Relaxed structures: NbVF6

One point defect at a time was put into NbVF6: V vacancy; Nb vacancy; F interstitial. The perfect cell has 32 atoms. Its lattice was held, and the atoms relaxed.

A neutral V vacancy in NbVF6 (Fm-3m), 32-atom cell, spin-polarized, not the ground state, relaxed in r2SCAN:
{"group": "Pm-3m", "cell": {"a": 8.043}, "sites": [["F", "6e", 0, 0, 0.2458], ["F", "6f", 0.2314, 0.5, 0.5], ["F", "12h", 0, 0.2536, 0.5], ["Nb", "1a", 0, 0, 0], ["Nb", "3c", 0, 0.5, 0.5], ["V", "3d", 0, 0, 0.5]]}

A neutral V vacancy in NbVF6 (Fm-3m), 32-atom cell, spin-polarized, not the ground state, relaxed in PBEsol:
{"group": "Pm-3m", "cell": {"a": 7.964}, "sites": [["F", "6e", 0, 0, 0.2492], ["F", "6f", 0.2337, 0.5, 0.5], ["F", "12h", 0, 0.2508, 0.5], ["Nb", "1a", 0, 0, 0], ["Nb", "3c", 0, 0.5, 0.5], ["V", "3d", 0, 0, 0.5]]}

A neutral Nb vacancy in NbVF6 (Fm-3m), 32-atom cell, spin-polarized, not the ground state, relaxed in r2SCAN:
{"group": "Pm-3m", "cell": {"a": 8.043}, "sites": [["F", "6e", 0, 0, 0.281], ["F", "6f", 0.2456, 0.5, 0.5], ["F", "12h", 0, 0.2497, 0.5], ["Nb", "3c", 0, 0.5, 0.5], ["V", "1b", 0.5, 0.5, 0.5], ["V", "3d", 0, 0, 0.5]]}

A neutral Nb vacancy in NbVF6 (Fm-3m), 32-atom cell, spin-polarized, not the ground state, relaxed in PBEsol (doubtful):
{"group": "Pm-3m", "cell": {"a": 7.964}, "sites": [["F", "6e", 0, 0, 0.2791], ["F", "6f", 0.249, 0.5, 0.5], ["F", "12h", 0, 0.2507, 0.5], ["Nb", "3c", 0, 0.5, 0.5], ["V", "1b", 0.5, 0.5, 0.5], ["V", "3d", 0, 0, 0.5]]}

A neutral F interstitial in NbVF6 (Fm-3m), 32-atom cell, spin-polarized, not the ground state, relaxed in r2SCAN:
{"group": "P-43m", "cell": {"a": 8.043}, "sites": [["F", "1a", 0, 0, 0], ["F", "12i", 0.0003, 0.2589, 0.7411], ["F", "12i", 0.2504, 0.2504, 0.5095], ["Nb", "4e", 0.2432, 0.2432, 0.7568], ["V", "4e", 0.2536, 0.2536, 0.2536]]}

A neutral F interstitial in NbVF6 (Fm-3m), 32-atom cell, spin-polarized, not the ground state, relaxed in PBEsol:
{"group": "P-43m", "cell": {"a": 7.964}, "sites": [["F", "1a", 0, 0, 0], ["F", "12i", 0.0025, 0.2583, 0.2583], ["F", "12i", 0.2497, 0.2497, 0.5061], ["Nb", "4e", 0.2436, 0.2436, 0.7564], ["V", "4e", 0.2532, 0.2532, 0.2532]]}
